Relaxed structures: NaYSSe

In NaYSSe, every Y atom was replaced by Al, Sc or Dy. Each began in the structure of NaYSSe, and the atoms and the lattice relaxed within its symmetry.

NaYSSe (R3m), relaxed in PBEsol (VASP):
{"group": "R3m", "cell": {"a": 4.009, "c": 20.245}, "sites": [["Na", "3a", 0, 0, 0.999], ["S", "3a", 0, 0, 0.2437], ["Se", "3a", 0, 0, 0.7577], ["Y", "3a", 0, 0, 0.5052]]}

NaYSSe (R3m), relaxed in PBE0 (VASP):
{"group": "R3m", "cell": {"a": 4.037, "c": 20.423}, "sites": [["Na", "3a", 0, 0, 0.0007], ["S", "3a", 0, 0, 0.7567], ["Se", "3a", 0, 0, 0.242], ["Y", "3a", 0, 0, 0.495]]}

NaYSSe (R3m), relaxed in optB88-vdW (SIESTA):
{"group": "R3m", "cell": {"a": 4.05, "c": 20.381}, "sites": [["Na", "3a", 0, 0, 0.0007], ["S", "3a", 0, 0, 0.7559], ["Se", "3a", 0, 0, 0.2428], ["Y", "3a", 0, 0, 0.495]]}

NaAlSSe (R3m), relaxed in PBEsol (VASP):
{"group": "R3m", "cell": {"a": 3.636, "c": 20.184}, "sites": [["Al", "3a", 0, 0, 0.4953], ["Na", "3a", 0, 0, 0.0023], ["S", "3a", 0, 0, 0.7641], ["Se", "3a", 0, 0, 0.2327]]}

NaAlSSe (R3m), relaxed in r2SCAN (VASP):
{"group": "R3m", "cell": {"a": 3.65, "c": 20.093}, "sites": [["Al", "3a", 0, 0, 0.4953], ["Na", "3a", 0, 0, 0.0025], ["S", "3a", 0, 0, 0.7638], ["Se", "3a", 0, 0, 0.2328]]}

NaScSSe (R3m), relaxed in PBEsol (VASP):
{"group": "R3m", "cell": {"a": 3.802, "c": 20.171}, "sites": [["Na", "3a", 0, 0, 0.002], ["S", "3a", 0, 0, 0.7597], ["Sc", "3a", 0, 0, 0.4946], ["Se", "3a", 0, 0, 0.2382]]}

NaScSSe (R3m), relaxed in r2SCAN (VASP):
{"group": "R3m", "cell": {"a": 3.843, "c": 20.152}, "sites": [["Na", "3a", 0, 0, 0.9981], ["S", "3a", 0, 0, 0.2409], ["Sc", "3a", 0, 0, 0.5052], ["Se", "3a", 0, 0, 0.7614]]}

NaScSSe (R3m), relaxed in PBE0 (VASP):
{"group": "R3m", "cell": {"a": 3.83, "c": 20.304}, "sites": [["Na", "3a", 0, 0, 0.9982], ["S", "3a", 0, 0, 0.2402], ["Sc", "3a", 0, 0, 0.5052], ["Se", "3a", 0, 0, 0.762]]}

NaScSSe (R3m), relaxed in optB88-vdW (SIESTA):
{"group": "R3m", "cell": {"a": 3.847, "c": 20.271}, "sites": [["Na", "3a", 0, 0, 0.9982], ["S", "3a", 0, 0, 0.2407], ["Sc", "3a", 0, 0, 0.5053], ["Se", "3a", 0, 0, 0.7614]]}

NaDySSe (R3m), spin-polarized, relaxed in r2SCAN (VASP):
{"group": "R3m", "cell": {"a": 4.061, "c": 20.204}, "sites": [["Dy", "3a", 0, 0, 0.5054], ["Na", "3a", 0, 0, 0.9989], ["S", "3a", 0, 0, 0.2439], ["Se", "3a", 0, 0, 0.7573]]}

NaScSSe (R3m), held on the lattice of NaYSSe, relaxed in PBEsol (VASP):
{"group": "R3m", "cell": {"a": 4.009, "c": 20.246}, "sites": [["Na", "3a", 0, 0, 0.0015], ["S", "3a", 0, 0, 0.7629], ["Sc", "3a", 0, 0, 0.4946], ["Se", "3a", 0, 0, 0.2353]]}

NaScSSe (R3m), held on the lattice of NaYSSe, relaxed in r2SCAN (VASP):
{"group": "R3m", "cell": {"a": 4.049, "c": 20.303}, "sites": [["Na", "3a", 0, 0, 0.9987], ["S", "3a", 0, 0, 0.2377], ["Sc", "3a", 0, 0, 0.5051], ["Se", "3a", 0, 0, 0.7641]]}
